Relaxed structures from a DFT study of Sc on Al's site in AlN (P63mc)

They can include metastable forms and reference structures, such as a clean host or a free molecule. Learned potentials proposed many of the starting structures, and made any amorphous part.

A periodic cell (Al31N32Sc, charge -3, net moment 1 μB), relaxed in DD-RSH-CAM:
64
Lattice="7.7677 2.6908 -4.9791 -1.5535 8.0724 -4.9791 7.7677 2.6908 4.9791" pbc="T T T"
N 4.638 9.858 -7.994
N 7.8 9.729 -7.881
Al 3.058 8.984 -7.413
Al 6.2 8.957 -7.419
N 7.747 6.428 -5.612
N 4.643 6.288 -5.528
N 9.391 8.935 -5.516
N 3.075 8.977 -5.507
N 6.158 8.975 -5.543
N 10.939 11.616 -5.516
Al 7.781 9.828 -5.075
Sc 7.963 4.37 -4.994
Al 4.641 4.479 -4.956
Al 6.209 7.194 -4.956
Al 9.323 7.125 -4.925
Al 3.074 7.194 -4.938
Al -0.039 7.346 -4.88
Al 4.622 9.855 -4.938
Al 10.892 9.856 -4.923
Al 12.473 12.58 -4.924
N 7.767 9.799 -3.198
N 1.575 4.46 -3.059
N 4.641 4.484 -3.055
N 6.204 7.191 -3.056
N 12.403 7.213 -3.064
N 4.693 9.86 -3.059
N 13.936 9.869 -3.064
N 3.124 7.165 -3.035
N 9.316 7.199 -3.015
N 10.858 9.875 -3.023
N 11.01 4.524 -2.901
Al 9.305 3.597 -2.676
N 7.662 4.546 -2.729
Al 3.103 3.55 -2.475
Al -0.013 3.61 -2.5
Al 4.676 6.269 -2.46
Al 6.245 8.99 -2.475
Al 6.174 3.579 -2.416
Al 1.591 6.226 -2.417
Al 7.754 6.316 -2.415
Al 10.878 6.296 -2.44
Al 3.171 8.962 -2.417
Al 9.284 9.003 -2.434
Al 12.409 8.98 -2.446
N 1.754 0.78 -1.029
N 3.118 3.576 -0.582
N 9.345 3.573 -0.568
N 13.841 6.22 -0.633
N 4.675 6.269 -0.559
N 10.841 6.323 -0.564
N 6.229 8.963 -0.582
N 6.156 3.56 -0.522
N 7.762 6.342 -0.522
N 9.298 8.991 -0.528
Al 7.756 4.491 -0.125
Al 10.914 4.491 -0.096
Al 4.633 4.473 0.031
Al 6.209 7.204 0.031
Al 9.311 7.214 0.041
Al 2.94 1.741 0.1
N 7.723 4.51 1.837
N 10.932 4.518 1.781
Al 9.345 3.573 2.202
Al 6.188 3.587 2.479

A periodic cell (Al31N32Sc, charge -2), relaxed in DD-RSH-CAM:
64
Lattice="7.7677 2.6908 -4.9791 -1.5535 8.0724 -4.9791 7.7677 2.6908 4.9791" pbc="T T T"
N 4.642 9.876 -8.032
N 7.771 9.858 -8.027
Al 3.083 8.989 -7.407
Al 6.196 8.985 -7.448
N 7.647 6.499 -5.693
N 4.622 6.297 -5.553
N 6.166 9.023 -5.559
N 9.339 8.913 -5.531
N 3.068 9.005 -5.518
N 10.889 11.609 -5.531
Sc 7.924 4.578 -4.989
Al 3.072 7.215 -4.953
Al 6.161 7.236 -4.984
Al 7.786 9.812 -4.982
Al 10.859 9.828 -4.951
Al 12.405 12.55 -4.961
Al 9.333 6.927 -4.912
Al 4.612 9.883 -4.95
N 1.562 4.485 -3.096
N 4.685 4.5 -3.106
N 3.11 7.161 -3.053
N 6.22 7.176 -3.068
N 12.416 7.195 -3.068
N 7.767 9.832 -3.105
N 4.671 9.852 -3.06
N 13.937 9.896 -3.104
N 10.927 4.459 -2.964
N 9.33 7.219 -2.976
N 10.864 9.886 -3.046
N 7.748 4.461 -2.876
Al 3.134 3.605 -2.511
Al 4.668 6.272 -2.484
Al 7.795 6.276 -2.45
Al 10.864 6.269 -2.464
Al 6.226 8.971 -2.477
Al 9.32 8.985 -2.454
Al 12.412 8.984 -2.469
Al 6.195 3.586 -2.43
Al 9.341 3.596 -2.436
Al 1.563 6.248 -2.434
Al 3.133 8.946 -2.447
N 1.682 0.698 -0.71
N 3.251 3.673 -0.679
N 13.86 6.205 -0.622
N 4.676 6.299 -0.586
N 10.861 6.265 -0.566
N 9.34 8.939 -0.556
N 6.21 8.965 -0.577
N 6.221 3.596 -0.529
N 9.345 3.559 -0.534
N 7.761 6.288 -0.54
Al 4.692 4.519 0.011
Al 7.783 4.475 0.007
Al 10.902 4.468 -0.003
Al 6.202 7.189 0.002
Al 9.331 7.167 0.004
Al 12.417 7.172 -0.012
Al 7.795 9.813 0.016
Al 2.897 1.935 0.074
N 7.766 4.49 1.937
N 10.885 4.497 1.881
Al 9.353 3.549 2.449
Al 6.19 3.575 2.506
Al 7.741 6.332 2.45
